Computed properties of Si4Se3S (C2)

Si4Se3S was built from SiTe (Cm) by replacing Te by S, then replacing 75% of the S by Se in an ordered pattern.

Method
We optimised the atoms and lattice with plane-wave r2SCAN+rVV10 in our DFT code, keeping the symmetry. We then ran the hybrid HSE06 (our DFT code) and the hybrid HISS (our DFT code) on the result. For comparison we relaxed it with rVV10 (our DFT code).

Computing times, on virtual CPUs of a shared AMD EPYC server
Method | k-points | One run
r2SCAN+rVV10 (our DFT code) | 6×5×5 | 2 min on 1 CPU
r2SCAN+rVV10 (VASP) | 6×5×5 | not given
rVV10 (our DFT code) | 6×5×5 | 75 s on 1 CPU
HSE06 (our DFT code) | 3×3×3 | 66 s on 1 CPU
HISS (our DFT code) | 3×3×3 | 77 s on 1 CPU
One run is the wall time to compute the 8-atom cell from scratch, at fixed geometry with those k-points, plus any analysis of its bands, orbitals and charges, which differs between methods.

The formation energy's elemental references include the S8 molecule. HISS is a doubly range-separated hybrid on PBE, with exact exchange only at middle range.

Structure
The crystal is monoclinic (C2). Its primitive cell in JSON:
{"lattice_angstrom": [[4.6681, 0.0, -0.0208], [-0.5731, -6.2141, -3.5477], [-0.5731, 6.2141, -3.5477]], "species": ["Si", "Si", "Si", "Si", "Se", "Se", "Se", "S"], "fractional": [[0.0018, 0.0177, 0.0224], [0.5057, 0.5167, 0.5195], [0.9807, 0.6888, 0.6916], [0.4845, 0.1858, 0.1905], [0.2432, 0.7466, 0.4616], [0.7432, 0.2471, 0.9611], [0.2432, 0.4589, 0.7493], [0.7432, 0.9713, 0.2369]]}

Properties
Band gap (eV): r2SCAN+rVV10 gives 0.07, HSE06 gives 0.63, rVV10 gives 0.00, HISS gives 0.98
Formation energy (eV/atom): r2SCAN+rVV10 gives −0.331, rVV10 gives −0.259
Volume per atom (Å³): r2SCAN+rVV10 gives 25.75, rVV10 gives 25.84

VdW-DF2 in the program VASP disagrees on the volume per atom, giving 27.78 Å³.

Stability
At 0 K, rVV10 finds almost no stiffness against one strain.